Relaxed structures: IrSb3

One point defect at a time was put into IrSb3: Sb vacancy; Ir-on-Sb antisite; Ir vacancy. The perfect cell has 32 atoms. Its lattice was held, and the atoms relaxed.

A neutral Sb vacancy in IrSb3 (Im-3), 32-atom cell, relaxed in r2SCAN (VASP):
31
Lattice="0 9.3274 0 9.3274 0 0 0 0 -9.3274" pbc="T T T"
Sb 7.903 3.164 -9.326
Sb 7.903 6.163 -9.326
Sb 2.768 0 -8.033
Sb 4.684 3.192 -7.864
Sb 4.684 6.135 -7.864
Ir 2.329 2.312 -7.023
Ir 7.025 2.405 -6.97
Ir 7.025 6.922 -6.97
Ir 2.329 7.015 -7.023
Sb 9.309 1.439 -6.13
Sb 1.542 4.664 -6.124
Sb 7.854 4.664 -6.1
Sb 9.309 7.888 -6.13
Sb 3.241 1.487 -4.686
Sb 6.111 1.48 -4.668
Sb 3.241 7.841 -4.686
Sb 6.111 7.848 -4.668
Sb 1.493 4.664 -3.25
Sb 7.808 4.664 -3.206
Sb 9.326 1.429 -3.143
Sb 9.326 7.899 -3.143
Ir 2.343 2.339 -2.357
Ir 2.343 6.988 -2.357
Ir 6.996 2.316 -2.324
Ir 6.996 7.012 -2.324
Sb 3.254 0 -1.493
Sb 4.675 3.219 -1.513
Sb 4.675 6.108 -1.513
Sb 6.242 0 -1.075
Sb 1.443 3.179 -0.029
Sb 1.443 6.148 -0.029

A neutral Sb vacancy in IrSb3 (Im-3), 32-atom cell, relaxed in PBEsol (VASP):
31
Lattice="0 9.2782 0 9.2782 0 0 0 0 -9.2782" pbc="T T T"
Sb 7.853 3.146 -9.272
Sb 7.853 6.132 -9.272
Sb 2.775 0 -7.992
Sb 4.661 3.168 -7.823
Sb 4.661 6.11 -7.823
Ir 2.318 2.302 -6.985
Ir 2.318 6.976 -6.985
Ir 6.983 2.381 -6.935
Ir 6.983 6.898 -6.935
Sb 9.262 1.437 -6.1
Sb 1.529 4.639 -6.099
Sb 7.811 4.639 -6.072
Sb 9.262 7.841 -6.1
Sb 3.217 1.479 -4.662
Sb 3.217 7.799 -4.662
Sb 6.086 1.471 -4.642
Sb 6.086 7.807 -4.642
Sb 1.478 4.639 -3.225
Sb 7.765 4.639 -3.178
Sb 9.276 1.428 -3.131
Sb 9.276 7.85 -3.131
Ir 2.329 2.327 -2.345
Ir 6.958 2.3 -2.309
Ir 2.329 6.951 -2.345
Ir 6.958 6.978 -2.309
Sb 3.248 0 -1.506
Sb 4.648 3.197 -1.501
Sb 4.648 6.082 -1.501
Sb 6.209 0 -1.07
Sb 1.441 3.161 -0.027
Sb 1.441 6.117 -0.027

A neutral Ir-on-Sb antisite in IrSb3 (Im-3), 32-atom cell, relaxed in r2SCAN (VASP):
32
Lattice="0 9.3274 0 9.3274 0 0 0 0 -9.3274" pbc="T T T"
Sb 7.903 3.158 -9.322
Sb 7.903 6.169 -9.322
Sb 3.311 0 -7.903
Ir 5.975 0 -7.891
Sb 4.681 3.193 -7.871
Sb 4.681 6.134 -7.871
Ir 2.357 2.338 -7.005
Ir 6.992 2.275 -7.025
Ir 2.357 6.989 -7.005
Ir 6.992 7.052 -7.025
Sb 0.021 1.421 -6.165
Sb 0.021 7.906 -6.165
Sb 1.486 4.664 -6.118
Sb 7.805 4.664 -6.14
Sb 3.231 1.494 -4.667
Sb 6.098 1.467 -4.661
Sb 3.231 7.833 -4.667
Sb 6.098 7.86 -4.661
Sb 9.315 1.436 -3.167
Sb 1.482 4.664 -3.243
Sb 7.804 4.664 -3.245
Sb 9.315 7.891 -3.167
Ir 2.325 2.336 -2.342
Ir 6.99 2.326 -2.306
Ir 2.325 6.991 -2.342
Ir 6.99 7.002 -2.306
Sb 4.658 3.226 -1.516
Sb 4.658 6.101 -1.516
Sb 3.179 0 -1.435
Sb 6.168 0 -1.161
Sb 1.443 3.165 -0.004
Sb 1.443 6.163 -0.004

A neutral Ir-on-Sb antisite in IrSb3 (Im-3), 32-atom cell, relaxed in PBEsol (VASP):
32
Lattice="0 9.2782 0 9.2782 0 0 0 0 -9.2782" pbc="T T T"
Sb 7.856 3.141 -9.272
Sb 7.856 6.137 -9.272
Sb 3.298 0 -7.853
Ir 5.941 0 -7.827
Sb 4.659 3.164 -7.835
Sb 4.659 6.114 -7.835
Ir 6.956 2.25 -6.99
Ir 2.345 2.327 -6.969
Ir 2.345 6.952 -6.969
Ir 6.956 7.029 -6.99
Sb 0.024 1.421 -6.129
Sb 1.47 4.639 -6.094
Sb 7.755 4.639 -6.122
Sb 0.024 7.857 -6.129
Sb 3.209 1.485 -4.643
Sb 6.073 1.458 -4.636
Sb 3.209 7.793 -4.643
Sb 6.073 7.821 -4.636
Sb 9.265 1.435 -3.152
Sb 1.469 4.639 -3.222
Sb 7.76 4.639 -3.224
Sb 9.265 7.843 -3.152
Ir 2.311 2.324 -2.331
Ir 6.951 2.311 -2.294
Ir 2.311 6.954 -2.331
Ir 6.951 6.967 -2.294
Sb 4.633 3.203 -1.511
Sb 4.633 6.076 -1.511
Sb 3.169 0 -1.436
Sb 6.142 0 -1.139
Sb 1.443 3.149 -0.005
Sb 1.443 6.129 -0.005

A neutral Ir vacancy in IrSb3 (Im-3), 32-atom cell, relaxed in r2SCAN (VASP):
{"group": "R-3", "cell": {"a": 13.191, "c": 16.156}, "sites": [["Ir", "3a", 0, 0, 0], ["Ir", "9d", 0, 0.5, 0.5], ["Ir", "9e", 0, 0.5, 0], ["Sb", "18f", 0.0095, 0.8368, 0.5806], ["Sb", "18f", 0.0103, 0.8355, 0.0857], ["Sb", "18f", 0.0546, 0.45, 0.3543], ["Sb", "18f", 0.0572, 0.4517, 0.8551]]}

A neutral Ir vacancy in IrSb3 (Im-3), 32-atom cell, relaxed in PBEsol (VASP):
{"group": "R-3", "cell": {"a": 13.121, "c": 16.07}, "sites": [["Ir", "3a", 0, 0, 0], ["Ir", "9d", 0, 0.5, 0.5], ["Ir", "9e", 0, 0.5, 0], ["Sb", "18f", 0.0082, 0.8384, 0.5803], ["Sb", "18f", 0.0101, 0.8352, 0.0853], ["Sb", "18f", 0.0547, 0.4498, 0.3545], ["Sb", "18f", 0.056, 0.4507, 0.855]]}
